Relaxed structures: La3InN

In La3InN, every La atom was replaced by Ti or Ni. Each began in the structure of La3InN, and the atoms and the lattice relaxed within its symmetry.

La3InN (Pm-3m), relaxed in TPSS (VASP):
{"group": "Pm-3m", "cell": {"a": 5.115}, "sites": [["In", "1a", 0, 0, 0], ["La", "3c", 0, 0.5, 0.5], ["N", "1b", 0.5, 0.5, 0.5]]}

La3InN (Pm-3m), relaxed in rev-vdW-DF2 (CP2K):
{"group": "Pm-3m", "cell": {"a": 5.149}, "sites": [["In", "1a", 0, 0, 0], ["La", "3c", 0, 0.5, 0.5], ["N", "1b", 0.5, 0.5, 0.5]]}

Ni3InN (Pm-3m), relaxed in PBEsol (VASP):
{"group": "Pm-3m", "cell": {"a": 3.82}, "sites": [["In", "1a", 0, 0, 0], ["N", "1b", 0.5, 0.5, 0.5], ["Ni", "3c", 0, 0.5, 0.5]]}

Ni3InN (Pm-3m), relaxed in LDA (GPAW):
{"group": "Pm-3m", "cell": {"a": 3.777}, "sites": [["In", "1a", 0, 0, 0], ["N", "1b", 0.5, 0.5, 0.5], ["Ni", "3c", 0, 0.5, 0.5]]}

Ni3InN (Pm-3m), relaxed in TPSS (VASP):
{"group": "Pm-3m", "cell": {"a": 3.85}, "sites": [["In", "1a", 0, 0, 0], ["N", "1b", 0.5, 0.5, 0.5], ["Ni", "3c", 0, 0.5, 0.5]]}

Ni3InN (Pm-3m), relaxed in rev-vdW-DF2 (CP2K):
{"group": "Pm-3m", "cell": {"a": 3.865}, "sites": [["In", "1a", 0, 0, 0], ["N", "1b", 0.5, 0.5, 0.5], ["Ni", "3c", 0, 0.5, 0.5]]}
